Computed properties of WPt2In (P4/mmm)

This crystal was built from WIr2In (P4/mmm) by replacing Ir by Pt.

PBEsol: plane-wave DFT (our DFT code), gave the structure
HSE06: hybrid DFT (our DFT code), relaxed for itself

Computing times, on virtual CPUs of a shared AMD EPYC server
Method | k-points | One run
PBEsol (our DFT code) | 12×12×5 | 19 s on 1 CPU
r2SCAN (our DFT code) | 12×12×5 | 26 s on 1 CPU
OFR2 (VASP) | 12×12×5 | not given
HSE06 (our DFT code) | 10×10×4 | 47 s on 2 CPUs
HSE12s+SOC (our DFT code) | 10×10×4 | 88 s on 8 CPUs
One run is the wall time to compute the 4-atom cell from scratch, at fixed geometry with those k-points, plus any analysis of its bands, orbitals and charges, which differs between methods.

The plasma energy is the unscreened one, from the bands' slopes on the Fermi surface, which was sampled on a fine grid of its own, and not on the k-mesh. It is not the plasmon's energy, which is shifted by transitions between bands. Among metals that have been measured, Drude fits to optical data mostly come within 10% of such values for simple and noble metals. They are up to about 40% lower for transition metals and their compounds, and lower still for strongly correlated ones. The mean over directions is a root mean square. Spin-orbit coupling can matter with Pt and W: in tests on metals with 5d elements, it lowered the plasma energy by 5% typically and 17% at most. The product ρλ of resistivity and mean free path follows from the Fermi surface alone, which was sampled on a fine grid of its own, and not on the k-mesh. It assumes one mean free path λ for all electrons, and gives neither ρ nor λ by itself. The smaller it is, the less resistivity a thin film's or wire's surfaces add. As a guide to real films it is rough: among metals that have been measured, fits to resistivity against thickness match it for some, and are larger for most, at times tenfold. The mean over directions is a harmonic one. Spin-orbit coupling can matter with Pt and W: in tests on W and Pt, it raised ρλ by 10 to 25%. HSE06 tends to make a metal's bands too wide and its moments too large, so a GGA is often nearer to measurement.

The crystal is tetragonal (P4/mmm). Its primitive cell in extended XYZ format, in Å:
4
Lattice="2.857 0 0 0 2.857 0 0 0 7.9601" pbc="T T T"
In 1.428 1.428 3.98
W 1.428 1.428 0
Pt 0 0 1.848
Pt 0 0 6.112

At 0 K, PBEsol finds an imaginary vibration in a supercell of 576 atoms, which may only come from too few k-points, though PBEsol in the program VASP finds no imaginary vibration at the zone centre.

Property | PBEsol | HSE06
Formation energy (eV/atom) | −0.258 | −0.314
Volume per atom (Å³) | 16.24 | 16.29
Drude plasma energy (mean over directions), in eV | 5.56 | n/a
Resistivity times mean free path, ρλ (mean over directions), in 10⁻¹⁶ Ω m² | 10.8 | n/a

It has no band gap in PBEsol, and the states at the Fermi level are mainly W d and Pt d. It has none in HSE06 or HSE12s+SOC either.